Relaxed structures: NbPSe

Films of NbPSe with (100) faces were cut to different thicknesses. Each has the bulk's composition, and bare surfaces. The in-plane lattice was held at the bulk's, and all atoms relaxed.

NbPSe (Immm), relaxed in PBEsol (GPAW):
{"group": "Immm", "cell": {"a": 3.428, "b": 4.805, "c": 12.385}, "sites": [["Nb", "4j", 0, 0.5, 0.1164], ["P", "4h", 0, 0.2638, 0.5], ["Se", "4i", 0, 0, 0.212]]}

The (100) surface of NbPSe (Immm), 3.4 Å film, relaxed in PBEsol (GPAW):
12
Lattice="12.3844 0 0 0 4.8052 0 0 0 14.7137" pbc="T T F"
Se 3.429 2.403 5.864
Se 8.955 2.403 5.864
Nb 4.115 0 6.774
Nb 8.27 0 6.774
P 6.192 1.26 7.215
P 6.192 3.546 7.215
P 0 1.143 7.498
P 0 3.662 7.498
Nb 2.077 2.403 7.94
Nb 10.307 2.403 7.94
Se 2.763 0 8.85
Se 9.621 0 8.85

The (100) surface of NbPSe (Immm), 5.1 Å film, relaxed in PBEsol (GPAW):
18
Lattice="12.3844 0 0 0 4.8052 0 0 0 16.4274" pbc="T T F"
Se 3.769 2.403 6.147
Se 8.615 2.403 6.147
P 0 1.302 6.639
P 0 3.504 6.639
Nb 4.474 0 6.896
Nb 7.91 0 6.896
Se 2.347 0 8.214
Se 10.037 0 8.214
P 6.192 1.274 8.214
Nb 1.607 2.403 8.214
Nb 10.778 2.403 8.214
P 6.192 3.531 8.214
Nb 4.474 0 9.532
Nb 7.91 0 9.532
P 0 1.302 9.788
P 0 3.504 9.788
Se 3.769 2.403 10.28
Se 8.615 2.403 10.28

The (100) surface of NbPSe (Immm), 6.9 Å film, relaxed in PBEsol (GPAW):
24
Lattice="12.3844 0 0 0 4.8052 0 0 0 18.141" pbc="T T F"
Se 4.154 2.403 6.086
Se 8.231 2.403 6.086
P 0 1.3 6.457
P 0 3.505 6.457
Nb 4.779 0 6.81
Nb 7.605 0 6.81
Nb 1.517 2.403 8.136
Nb 10.868 2.403 8.136
Se 2.62 0 8.228
Se 9.764 0 8.228
P 6.192 1.267 8.408
P 6.192 3.538 8.408
P 0 1.135 9.733
P 0 3.67 9.733
Se 3.572 2.403 9.913
Se 8.812 2.403 9.913
Nb 4.676 0 10.005
Nb 7.709 0 10.005
Nb 1.413 2.403 11.331
Nb 10.971 2.403 11.331
P 6.192 1.103 11.684
P 6.192 3.703 11.684
Se 2.039 0 12.055
Se 10.346 0 12.055
